Relaxed structures: VO2

Films of VO2 with (100) faces were cut to different thicknesses. Each has the bulk's composition, and bare surfaces. The in-plane lattice was held at the bulk's, and all atoms relaxed.

The (100) surface of VO2 (P42/mnm), 6.9 Å film, spin-polarized, relaxed in PBE:
9
Lattice="4.5841 0 0 0 2.8378 0 0 0 19.4165" pbc="T T F"
O 4.046 0 6.445
V 4.5 1.419 7.483
O 1.055 0 8.233
O 3.294 1.419 8.795
V 2.292 0 9.708
O 1.29 1.419 10.621
O 3.529 0 11.184
V 0.084 1.419 11.934
O 0.538 0 12.972

The (100) surface of VO2 (P42/mnm), 9.2 Å film, spin-polarized, relaxed in PBE:
12
Lattice="4.5841 0 0 0 2.8378 0 0 0 21.7078" pbc="T T F"
O 3.988 0 6.439
V 4.414 1.419 7.487
O 0.992 0 8.207
O 3.216 1.419 8.762
V 2.173 0 9.725
O 1.263 1.419 10.59
O 3.555 0 11.118
V 4.465 1.419 11.982
O 0.924 0 12.945
O 3.284 1.419 13.501
V 2.122 0 14.221
O 1.696 1.419 15.269

The (100) surface of VO2 (P42/mnm), 11.5 Å film, spin-polarized, relaxed in PBE:
15
Lattice="4.5841 0 0 0 2.8378 0 0 0 23.999" pbc="T T F"
O 4.098 0 6.439
V 4.525 1.419 7.487
O 1.098 0 8.209
O 3.315 1.419 8.747
V 2.288 0 9.739
O 1.366 1.419 10.583
O 3.654 0 11.082
V 0 1.419 12
O 0.931 0 12.917
O 3.218 1.419 13.416
V 2.297 0 14.26
O 1.269 1.419 15.252
O 3.486 0 15.79
V 0.06 1.419 16.512
O 0.487 0 17.56

The (100) surface of VO2 (P42/mnm), 13.7 Å film, spin-polarized, relaxed in PBE:
18
Lattice="4.5841 0 0 0 2.8378 0 0 0 26.2903" pbc="T T F"
O 4.021 0 6.436
V 4.451 1.419 7.483
O 1.027 0 8.202
O 3.243 1.419 8.742
V 2.209 0 9.737
O 1.304 1.419 10.576
O 3.598 0 11.069
V 4.489 1.419 12.018
O 0.871 0 12.904
O 3.163 1.419 13.387
V 2.197 0 14.272
O 1.306 1.419 15.221
O 3.596 0 15.714
V 4.501 1.419 16.554
O 0.951 0 17.549
O 3.319 1.419 18.089
V 2.159 0 18.807
O 1.729 1.419 19.854
